Hexagonal YOs3B2 from first principles

This crystal was modelled from URu3B2 (P6/mmm) by replacing U by Y, then replacing Ru by Os.

The geometry is from r2SCAN (our DFT code, 500 eV cutoff) under symmetry constraints. Values from the hybrid HSE06 (our DFT code) and PBEsol (our DFT code) follow a separate relaxation.

Computing times, on virtual CPUs of a shared Intel Xeon server
Method | k-points | One run
r2SCAN (our DFT code) | 9×9×13 | 57 s on 1 CPU
r2SCAN (VASP) | 9×9×13 | not given
PBEsol (our DFT code) | 9×9×13 | 31 s on 1 CPU
r2SCAN+SOC (our DFT code) | 9×9×13 | 96 s on 1 CPU
HSE06 (our DFT code) | 7×7×11 | 49 s on 4 CPUs
HSE12s (our DFT code) | 7×7×11 | 50 s on 4 CPUs
One run is the wall time to compute the 6-atom cell from scratch, at fixed geometry with those k-points, plus any analysis of its bands, orbitals and charges, which differs between methods.

HSE06 tends to make a metal's bands too wide and its moments too large, so a GGA is often nearer to measurement. The density of states is a broadened average over interpolated bands, and can be 20% or more from the value at the Fermi level itself.

data_YOs3B2
_symmetry_space_group_name_H-M 'P6/mmm'
_symmetry_Int_Tables_number 191
_cell_length_a 5.524
_cell_length_b 5.524
_cell_length_c 3.024
_cell_angle_alpha 90
_cell_angle_beta 90
_cell_angle_gamma 120
loop_
_atom_site_label
_atom_site_fract_x
_atom_site_fract_y
_atom_site_fract_z
B1 0.3333 0.6667 0
Os1 0 0.5 0.5
Y1 0 0 0

Formation energy (eV/atom): r2SCAN gives −0.379, HSE06 gives −0.388, PBEsol gives −0.334
Volume per atom (Å³): r2SCAN gives 13.32, HSE06 gives 13.16, PBEsol gives 13.14
Bulk modulus (GPa): PBEsol gives 276
Density of states at E_F (states/eV per atom): r2SCAN gives 0.53, HSE06 gives 0.43, PBEsol gives 0.53
Shear modulus (GPa): PBEsol gives 134
Debye temperature from elasticity (K): PBEsol gives 430

It has no band gap in r2SCAN, and the states at the Fermi level are mainly Os d. It has none in HSE06 or HSE12s either. The machine-learned potential MACE-MPA-0 disagrees on the shear modulus, giving 85 GPa. RPA@r2SCAN in the program VASP has no result, as it didn't converge within the allowed steps.

At 0 K, HSE06 finds it unstable, with imaginary vibration at the zone centre (down to 40i cm⁻¹).